Tetragonal CaWMnP2 from first principles

CaWMnP2 was modelled from CaCrMnP2 (I-4m2) by replacing Cr by W.

GPAW relaxed the cell in PBEsol, with GPAW's PBE PAW data sets, plane waves to 550 eV, Gaussian smearing of 0.1 eV. That geometry also served for the hybrid HSE06 (VASP) and MS-PBEl (VASP). A copy was also relaxed with the machine-learned potential PET-OMat-S.

Computing times, on virtual CPUs of a shared Intel Xeon server
Method | k-points | One run
PBEsol (GPAW) | 11×11×11 | 3.4 min on 8 CPUs
MS-PBEl (VASP) | 11×11×11 | not given
r2SCAN (VASP) | 11×11×11 | not given
HSE06 (VASP) | 10×10×10 | not given
PET-OMat-S | n/a | under 1 s on 1 CPU
PBEsol+DMFT (w2dynamics) | 12×12×12 | not given
One run is the wall time to compute the 5-atom cell from scratch, at fixed geometry with those k-points, plus any analysis of its bands, orbitals and charges, which differs between methods. HSE06 (VASP) takes its exact exchange from every second k-point along each axis. DMFT's k-points and times are for primitive cells, which can have fewer atoms, and one run covers its bands and all the iterations of its loop.

The formation energy's elemental references include antiferromagnetic fcc Mn and orthorhombic P. HSE06 tends to make a metal's bands too wide and its moments too large, so a GGA is often nearer to measurement. MS-PBEl is a meta-GGA “made simple”, meant for molecules on metals. The density of states is a broadened average over interpolated bands, and can be 20% or more from the value at the Fermi level itself. The spins were started parallel, and another order may lie lower.

The crystal is tetragonal (I-4m2). Its primitive cell in POSCAR format:
CaWMnP2
1.0
-3.9219 0 0
0 3.9219 0
1.961 -1.961 -5.2554
P Ca W Mn
2 1 1 1
Direct
0.6232 0.6232 0.2465
0.3768 0.3768 0.7535
0 0 0
0.25 0.75 0.5
0.75 0.25 0.5

Property | Method and value
Formation energy (eV/atom) | PBEsol gives −0.604, PET-OMat-S gives −0.587
Spin moment per atom (μB) | PBEsol gives 0.44, HSE06 gives 0.61, MS-PBEl gives 0.49
Volume per atom (Å³) | PBEsol gives 16.17, PET-OMat-S gives 17.57
Bulk modulus (GPa) | PET-OMat-S gives 65
Density of states at E_F (states/eV per atom) | PBEsol gives 0.65, HSE06 gives 0.43, MS-PBEl gives 0.52

It has no band gap in PBEsol, and the states at the Fermi level are mainly Mn d and W d. It has none in HSE06 either. Dynamical mean-field theory (PBEsol+DMFT in w2dynamics; U = 6 eV and J = 0.76 eV on Mn d; a static U of 2 eV on P p) describes the paramagnet at 600 K. Such results depend on U and J, and some true Mott insulators stay metals. The paramagnet is a bad metal, in which d electrons of Mn scatter too strongly to form quasiparticles, so it has no mass enhancement. It has unscreened d moments of up to 2.2 μB.

At 0 K, PET-OMat-S finds no imaginary vibration in a supercell of 40 atoms.